Relaxed structures: BeTe

In BeTe, one Te atom in 16 was replaced by S, I or Bi. All runs used one cell of 32 atoms, in which the atoms and the lattice relaxed.

BeTe (P42/mnm), relaxed in OFR2 (VASP):
{"group": "P4_2/mnm", "cell": {"a": 6.856, "c": 3.998}, "sites": [["Be", "4g", 0.1697, 0.8303, 0], ["Te", "4f", 0.1899, 0.1899, 0]]}

S substituting for Te in BeTe (P42/mnm), 1 in 16, relaxed in r2SCAN (our DFT code):
{"group": "Imm2", "cell": {"a": 9.699, "b": 15.914, "c": 9.591}, "sites": [["Be", "4c", 0.1558, 0.5, 0.9813], ["Be", "4c", 0.1685, 0, 0.9986], ["Be", "4d", 0, 0.1246, 0.6627], ["Be", "4d", 0, 0.1254, 0.3292], ["Be", "4d", 0, 0.3762, 0.3341], ["Be", "4d", 0, 0.3873, 0.6879], ["Be", "8e", 0.1705, 0.2486, 0.0015], ["S", "2b", 0, 0.5, 0.815], ["Te", "2a", 0, 0, 0.189], ["Te", "2a", 0, 0, 0.8064], ["Te", "2b", 0, 0.5, 0.1862], ["Te", "4d", 0, 0.2507, 0.8094], ["Te", "4d", 0, 0.2513, 0.1916], ["Te", "8e", 0.1878, 0.3772, 0.5081], ["Te", "8e", 0.1944, 0.1239, 0.4938]]}

S substituting for Te in BeTe (P42/mnm), 1 in 16, relaxed in PBEsol (our DFT code):
{"group": "Imm2", "cell": {"a": 9.614, "b": 15.778, "c": 9.504}, "sites": [["Be", "4c", 0.1556, 0.5, 0.0189], ["Be", "4c", 0.1685, 0, 0.0017], ["Be", "4d", 0, 0.1246, 0.3378], ["Be", "4d", 0, 0.1254, 0.6708], ["Be", "4d", 0, 0.3762, 0.6657], ["Be", "4d", 0, 0.3874, 0.3116], ["Be", "8e", 0.1706, 0.2485, 0.9985], ["S", "2b", 0, 0.5, 0.1847], ["Te", "2a", 0, 0, 0.1937], ["Te", "2a", 0, 0, 0.8112], ["Te", "2b", 0, 0.5, 0.8136], ["Te", "4d", 0, 0.2505, 0.1907], ["Te", "4d", 0, 0.2514, 0.8086], ["Te", "8e", 0.1874, 0.3772, 0.4914], ["Te", "8e", 0.1945, 0.1238, 0.5063]]}

S substituting for Te in BeTe (P42/mnm), 1 in 16, relaxed in OFR2 (VASP):
{"group": "Imm2", "cell": {"a": 9.664, "b": 15.859, "c": 9.553}, "sites": [["Be", "4c", 0.1563, 0.5, 0.9814], ["Be", "4c", 0.1689, 0, 0.9983], ["Be", "4d", 0, 0.1246, 0.6628], ["Be", "4d", 0, 0.1254, 0.3287], ["Be", "4d", 0, 0.3763, 0.334], ["Be", "4d", 0, 0.3872, 0.6883], ["Be", "8e", 0.1709, 0.2486, 0.0015], ["S", "2b", 0, 0.5, 0.8152], ["Te", "2a", 0, 0, 0.1888], ["Te", "2a", 0, 0, 0.8064], ["Te", "2b", 0, 0.5, 0.1862], ["Te", "4d", 0, 0.2506, 0.8093], ["Te", "4d", 0, 0.2515, 0.1915], ["Te", "8e", 0.1875, 0.3772, 0.5084], ["Te", "8e", 0.1944, 0.1238, 0.4937]]}

S substituting for Te in BeTe (P42/mnm), 1 in 16, relaxed in HSE06 (our DFT code):
{"group": "Imm2", "cell": {"a": 9.658, "b": 15.835, "c": 9.557}, "sites": [["Be", "4c", 0.1562, 0.5, 0.0185], ["Be", "4c", 0.1689, 0, 0.0015], ["Be", "4d", 0, 0.1246, 0.3367], ["Be", "4d", 0, 0.1254, 0.6712], ["Be", "4d", 0, 0.3762, 0.6664], ["Be", "4d", 0, 0.3872, 0.3119], ["Be", "8e", 0.1709, 0.2486, 0.9985], ["S", "2b", 0, 0.5, 0.1843], ["Te", "2a", 0, 0, 0.1928], ["Te", "2a", 0, 0, 0.8116], ["Te", "2b", 0, 0.5, 0.8143], ["Te", "4d", 0, 0.2507, 0.1899], ["Te", "4d", 0, 0.2513, 0.8091], ["Te", "8e", 0.1871, 0.3772, 0.492], ["Te", "8e", 0.1936, 0.1239, 0.506]]}

I substituting for Te in BeTe (P42/mnm), 1 in 16, relaxed in r2SCAN (our DFT code):
{"group": "Imm2", "cell": {"a": 9.752, "b": 16.057, "c": 9.763}, "sites": [["Be", "4c", 0.1668, 0, 0.9994], ["Be", "4c", 0.1765, 0.5, 0.0191], ["Be", "4d", 0, 0.1243, 0.3317], ["Be", "4d", 0, 0.1253, 0.6676], ["Be", "4d", 0, 0.3667, 0.6543], ["Be", "4d", 0, 0.3731, 0.3335], ["Be", "8e", 0.1665, 0.2504, 0.0003], ["I", "2b", 0, 0.5, 0.8066], ["Te", "2a", 0, 0, 0.19], ["Te", "2a", 0, 0, 0.8087], ["Te", "2b", 0, 0.5, 0.1934], ["Te", "4d", 0, 0.2495, 0.1906], ["Te", "4d", 0, 0.2502, 0.8091], ["Te", "8e", 0.1904, 0.1254, 0.4998], ["Te", "8e", 0.1917, 0.3745, 0.4976]]}

I substituting for Te in BeTe (P42/mnm), 1 in 16, relaxed in PBEsol (our DFT code):
{"group": "Imm2", "cell": {"a": 9.668, "b": 15.903, "c": 9.663}, "sites": [["Be", "4c", 0.1664, 0, 0.9996], ["Be", "4c", 0.1737, 0.5, 0.0153], ["Be", "4d", 0, 0.1246, 0.332], ["Be", "4d", 0, 0.1251, 0.6669], ["Be", "4d", 0, 0.3674, 0.6556], ["Be", "4d", 0, 0.3734, 0.334], ["Be", "8e", 0.1666, 0.2504, 0.0006], ["I", "2b", 0, 0.5, 0.8083], ["Te", "2a", 0, 0, 0.1903], ["Te", "2a", 0, 0, 0.8086], ["Te", "2b", 0, 0.5, 0.1934], ["Te", "4d", 0, 0.2497, 0.1908], ["Te", "4d", 0, 0.2499, 0.8095], ["Te", "8e", 0.1906, 0.1254, 0.4993], ["Te", "8e", 0.1919, 0.3747, 0.4981]]}

I substituting for Te in BeTe (P42/mnm), 1 in 16, relaxed in OFR2 (VASP):
{"group": "Imm2", "cell": {"a": 9.713, "b": 15.99, "c": 9.736}, "sites": [["Be", "4c", 0.1678, 0, 0.0011], ["Be", "4c", 0.1775, 0.5, 0.9802], ["Be", "4d", 0, 0.1241, 0.6693], ["Be", "4d", 0, 0.1254, 0.3317], ["Be", "4d", 0, 0.3681, 0.3438], ["Be", "4d", 0, 0.3733, 0.6673], ["Be", "8e", 0.1671, 0.2504, 0.9997], ["I", "2b", 0, 0.5, 0.1941], ["Te", "2a", 0, 0, 0.1917], ["Te", "2a", 0, 0, 0.8106], ["Te", "2b", 0, 0.5, 0.8066], ["Te", "4d", 0, 0.2495, 0.8097], ["Te", "4d", 0, 0.2505, 0.1905], ["Te", "8e", 0.19, 0.1254, 0.5004], ["Te", "8e", 0.1913, 0.3746, 0.5024]]}

I substituting for Te in BeTe (P42/mnm), 1 in 16, relaxed in HSE06 (our DFT code):
{"group": "Imm2", "cell": {"a": 9.714, "b": 15.961, "c": 9.732}, "sites": [["Be", "4c", 0.1676, 0, 0.9988], ["Be", "4c", 0.177, 0.5, 0.0193], ["Be", "4d", 0, 0.1245, 0.3306], ["Be", "4d", 0, 0.1257, 0.6688], ["Be", "4d", 0, 0.3674, 0.6553], ["Be", "4d", 0, 0.3732, 0.333], ["Be", "8e", 0.1675, 0.2502, 0.0002], ["I", "2b", 0, 0.5, 0.8072], ["Te", "2a", 0, 0, 0.1887], ["Te", "2a", 0, 0, 0.8094], ["Te", "2b", 0, 0.5, 0.1928], ["Te", "4d", 0, 0.2496, 0.1895], ["Te", "4d", 0, 0.2505, 0.8102], ["Te", "8e", 0.1893, 0.1255, 0.4999], ["Te", "8e", 0.1906, 0.3746, 0.4975]]}

Bi substituting for Te in BeTe (P42/mnm), 1 in 16, relaxed in r2SCAN (our DFT code):
{"group": "Imm2", "cell": {"a": 9.633, "b": 16.134, "c": 9.803}, "sites": [["Be", "4c", 0.1653, 0.5, 0.9913], ["Be", "4c", 0.1697, 0, 0.0004], ["Be", "4d", 0, 0.1245, 0.6709], ["Be", "4d", 0, 0.1245, 0.3297], ["Be", "4d", 0, 0.3727, 0.3317], ["Be", "4d", 0, 0.3739, 0.6678], ["Be", "8e", 0.1683, 0.2504, 0.001], ["Bi", "2b", 0, 0.5, 0.1962], ["Te", "2a", 0, 0, 0.1916], ["Te", "2a", 0, 0, 0.8105], ["Te", "2b", 0, 0.5, 0.8019], ["Te", "4d", 0, 0.2488, 0.1922], ["Te", "4d", 0, 0.2501, 0.8096], ["Te", "8e", 0.1914, 0.1243, 0.5012], ["Te", "8e", 0.1918, 0.3741, 0.5009]]}

Bi substituting for Te in BeTe (P42/mnm), 1 in 16, relaxed in PBEsol (our DFT code):
{"group": "Imm2", "cell": {"a": 9.535, "b": 15.989, "c": 9.727}, "sites": [["Be", "4c", 0.1654, 0.5, 0.0082], ["Be", "4c", 0.1695, 0, 0.9998], ["Be", "4d", 0, 0.1245, 0.3291], ["Be", "4d", 0, 0.1247, 0.6705], ["Be", "4d", 0, 0.3725, 0.6676], ["Be", "4d", 0, 0.3739, 0.332], ["Be", "8e", 0.1681, 0.2506, 0.9991], ["Bi", "2b", 0, 0.5, 0.8041], ["Te", "2a", 0, 0, 0.1895], ["Te", "2a", 0, 0, 0.8087], ["Te", "2b", 0, 0.5, 0.198], ["Te", "4d", 0, 0.2491, 0.8081], ["Te", "4d", 0, 0.25, 0.1904], ["Te", "8e", 0.1909, 0.1242, 0.499], ["Te", "8e", 0.1917, 0.374, 0.499]]}

Bi substituting for Te in BeTe (P42/mnm), 1 in 16, relaxed in OFR2 (VASP):
{"group": "Imm2", "cell": {"a": 9.591, "b": 16.077, "c": 9.768}, "sites": [["Be", "4c", 0.1657, 0.5, 0.008], ["Be", "4c", 0.17, 0, 0.9996], ["Be", "4d", 0, 0.1245, 0.3286], ["Be", "4d", 0, 0.1246, 0.6707], ["Be", "4d", 0, 0.373, 0.669], ["Be", "4d", 0, 0.3739, 0.3319], ["Be", "8e", 0.1687, 0.2504, 0.999], ["Bi", "2b", 0, 0.5, 0.8044], ["Te", "2a", 0, 0, 0.1894], ["Te", "2a", 0, 0, 0.8085], ["Te", "2b", 0, 0.5, 0.1979], ["Te", "4d", 0, 0.2489, 0.808], ["Te", "4d", 0, 0.2501, 0.1903], ["Te", "8e", 0.191, 0.1243, 0.4988], ["Te", "8e", 0.1916, 0.3741, 0.4992]]}

Bi substituting for Te in BeTe (P42/mnm), 1 in 16, relaxed in HSE06 (our DFT code):
{"group": "Imm2", "cell": {"a": 9.543, "b": 16.057, "c": 9.817}, "sites": [["Be", "4c", 0.1642, 0.5, 0.989], ["Be", "4c", 0.1697, 0, 0.0007], ["Be", "4d", 0, 0.1242, 0.6724], ["Be", "4d", 0, 0.1245, 0.3293], ["Be", "4d", 0, 0.3723, 0.3311], ["Be", "4d", 0, 0.3735, 0.6678], ["Be", "8e", 0.168, 0.2505, 0.0011], ["Bi", "2b", 0, 0.5, 0.1967], ["Te", "2a", 0, 0, 0.1915], ["Te", "2a", 0, 0, 0.8117], ["Te", "2b", 0, 0.5, 0.8004], ["Te", "4d", 0, 0.2486, 0.1918], ["Te", "4d", 0, 0.2501, 0.8102], ["Te", "8e", 0.191, 0.124, 0.5021], ["Te", "8e", 0.1911, 0.3739, 0.5007]]}
